Relaxed structures: PtZn7

In PtZn7, one Pt atom in 4 was replaced by Ni, Ga or Au. All runs used one cell of 32 atoms, in which the atoms and the lattice relaxed.

PtZn7 (Fm-3m), relaxed in GAM (VASP):
{"group": "Fm-3m", "cell": {"a": 7.844}, "sites": [["Pt", "4a", 0, 0, 0], ["Zn", "4b", 0, 0, 0.5], ["Zn", "24d", 0, 0.25, 0.25]]}

PtZn7 (Fm-3m), relaxed in HSE12 (our DFT code):
{"group": "Fm-3m", "cell": {"a": 7.732}, "sites": [["Pt", "4a", 0, 0, 0], ["Zn", "4b", 0, 0, 0.5], ["Zn", "24d", 0, 0.25, 0.25]]}

Ni substituting for Pt in PtZn7 (Fm-3m), 1 in 4, relaxed in r2SCAN (our DFT code):
{"group": "Pm-3m", "cell": {"a": 7.613}, "sites": [["Ni", "1a", 0, 0, 0], ["Pt", "3c", 0, 0.5, 0.5], ["Zn", "1b", 0.5, 0.5, 0.5], ["Zn", "3d", 0, 0, 0.5], ["Zn", "12i", 0, 0.2453, 0.2453], ["Zn", "12j", 0.249, 0.249, 0.5]]}

Ni substituting for Pt in PtZn7 (Fm-3m), 1 in 4, relaxed in PBEsol (our DFT code):
{"group": "Pm-3m", "cell": {"a": 7.581}, "sites": [["Ni", "1a", 0, 0, 0], ["Pt", "3c", 0, 0.5, 0.5], ["Zn", "1b", 0.5, 0.5, 0.5], ["Zn", "3d", 0, 0, 0.5], ["Zn", "12i", 0, 0.2454, 0.2454], ["Zn", "12j", 0.2489, 0.2489, 0.5]]}

Ni substituting for Pt in PtZn7 (Fm-3m), 1 in 4, relaxed in GAM (VASP):
{"group": "Pm-3m", "cell": {"a": 7.805}, "sites": [["Ni", "1a", 0, 0, 0], ["Pt", "3c", 0, 0.5, 0.5], ["Zn", "1b", 0.5, 0.5, 0.5], ["Zn", "3d", 0, 0, 0.5], ["Zn", "12i", 0, 0.2465, 0.2465], ["Zn", "12j", 0.249, 0.249, 0.5]]}

Ni substituting for Pt in PtZn7 (Fm-3m), 1 in 4, relaxed in HSE06 (our DFT code):
{"group": "Pm-3m", "cell": {"a": 7.707}, "sites": [["Ni", "1a", 0, 0, 0], ["Pt", "3c", 0, 0.5, 0.5], ["Zn", "1b", 0.5, 0.5, 0.5], ["Zn", "3d", 0, 0, 0.5], ["Zn", "12i", 0, 0.246, 0.246], ["Zn", "12j", 0.249, 0.249, 0.5]]}

Ni substituting for Pt in PtZn7 (Fm-3m), 1 in 4, relaxed in HSE12 (our DFT code):
{"group": "Pm-3m", "cell": {"a": 7.702}, "sites": [["Ni", "1a", 0, 0, 0], ["Pt", "3c", 0, 0.5, 0.5], ["Zn", "1b", 0.5, 0.5, 0.5], ["Zn", "3d", 0, 0, 0.5], ["Zn", "12i", 0, 0.246, 0.246], ["Zn", "12j", 0.2488, 0.2488, 0.5]]}

Ga substituting for Pt in PtZn7 (Fm-3m), 1 in 4, relaxed in r2SCAN (our DFT code):
{"group": "Pm-3m", "cell": {"a": 7.687}, "sites": [["Ga", "1a", 0, 0, 0], ["Pt", "3c", 0, 0.5, 0.5], ["Zn", "1b", 0.5, 0.5, 0.5], ["Zn", "3d", 0, 0, 0.5], ["Zn", "12i", 0, 0.2517, 0.2517], ["Zn", "12j", 0.2501, 0.2501, 0.5]]}

Ga substituting for Pt in PtZn7 (Fm-3m), 1 in 4, relaxed in PBEsol (our DFT code):
{"group": "Pm-3m", "cell": {"a": 7.658}, "sites": [["Ga", "1a", 0, 0, 0], ["Pt", "3c", 0, 0.5, 0.5], ["Zn", "1b", 0.5, 0.5, 0.5], ["Zn", "3d", 0, 0, 0.5], ["Zn", "12i", 0, 0.2518, 0.2518], ["Zn", "12j", 0.2503, 0.2503, 0.5]]}

Ga substituting for Pt in PtZn7 (Fm-3m), 1 in 4, relaxed in GAM (VASP):
{"group": "Pm-3m", "cell": {"a": 7.893}, "sites": [["Ga", "1a", 0, 0, 0], ["Pt", "3c", 0, 0.5, 0.5], ["Zn", "1b", 0.5, 0.5, 0.5], ["Zn", "3d", 0, 0, 0.5], ["Zn", "12i", 0, 0.252, 0.252], ["Zn", "12j", 0.2503, 0.2503, 0.5]]}

Ga substituting for Pt in PtZn7 (Fm-3m), 1 in 4, relaxed in HSE06 (our DFT code):
{"group": "Pm-3m", "cell": {"a": 7.796}, "sites": [["Ga", "1a", 0, 0, 0], ["Pt", "3c", 0, 0.5, 0.5], ["Zn", "1b", 0.5, 0.5, 0.5], ["Zn", "3d", 0, 0, 0.5], ["Zn", "12i", 0, 0.2532, 0.2532], ["Zn", "12j", 0.2506, 0.2506, 0.5]]}

Ga substituting for Pt in PtZn7 (Fm-3m), 1 in 4, relaxed in HSE12 (our DFT code):
{"group": "Pm-3m", "cell": {"a": 7.785}, "sites": [["Ga", "1a", 0, 0, 0], ["Pt", "3c", 0, 0.5, 0.5], ["Zn", "1b", 0.5, 0.5, 0.5], ["Zn", "3d", 0, 0, 0.5], ["Zn", "12i", 0, 0.253, 0.253], ["Zn", "12j", 0.2501, 0.2501, 0.5]]}

Au substituting for Pt in PtZn7 (Fm-3m), 1 in 4, relaxed in r2SCAN (our DFT code):
{"group": "Pm-3m", "cell": {"a": 7.676}, "sites": [["Au", "1a", 0, 0, 0], ["Pt", "3c", 0, 0.5, 0.5], ["Zn", "1b", 0.5, 0.5, 0.5], ["Zn", "3d", 0, 0, 0.5], ["Zn", "12i", 0, 0.2526, 0.2526], ["Zn", "12j", 0.2497, 0.2497, 0.5]]}

Au substituting for Pt in PtZn7 (Fm-3m), 1 in 4, relaxed in PBEsol (our DFT code):
{"group": "Pm-3m", "cell": {"a": 7.643}, "sites": [["Au", "1a", 0, 0, 0], ["Pt", "3c", 0, 0.5, 0.5], ["Zn", "1b", 0.5, 0.5, 0.5], ["Zn", "3d", 0, 0, 0.5], ["Zn", "12i", 0, 0.2524, 0.2524], ["Zn", "12j", 0.2497, 0.2497, 0.5]]}

Au substituting for Pt in PtZn7 (Fm-3m), 1 in 4, relaxed in GAM (VASP):
{"group": "Pm-3m", "cell": {"a": 7.876}, "sites": [["Au", "1a", 0, 0, 0], ["Pt", "3c", 0, 0.5, 0.5], ["Zn", "1b", 0.5, 0.5, 0.5], ["Zn", "3d", 0, 0, 0.5], ["Zn", "12i", 0, 0.2527, 0.2527], ["Zn", "12j", 0.25, 0.25, 0.5]]}

Au substituting for Pt in PtZn7 (Fm-3m), 1 in 4, relaxed in HSE06 (our DFT code):
{"group": "Pm-3m", "cell": {"a": 7.771}, "sites": [["Au", "1a", 0, 0, 0], ["Pt", "3c", 0, 0.5, 0.5], ["Zn", "1b", 0.5, 0.5, 0.5], ["Zn", "3d", 0, 0, 0.5], ["Zn", "12i", 0, 0.2531, 0.2531], ["Zn", "12j", 0.2497, 0.2497, 0.5]]}

Au substituting for Pt in PtZn7 (Fm-3m), 1 in 4, relaxed in HSE12 (our DFT code):
{"group": "Pm-3m", "cell": {"a": 7.765}, "sites": [["Au", "1a", 0, 0, 0], ["Pt", "3c", 0, 0.5, 0.5], ["Zn", "1b", 0.5, 0.5, 0.5], ["Zn", "3d", 0, 0, 0.5], ["Zn", "12i", 0, 0.2531, 0.2531], ["Zn", "12j", 0.2497, 0.2497, 0.5]]}
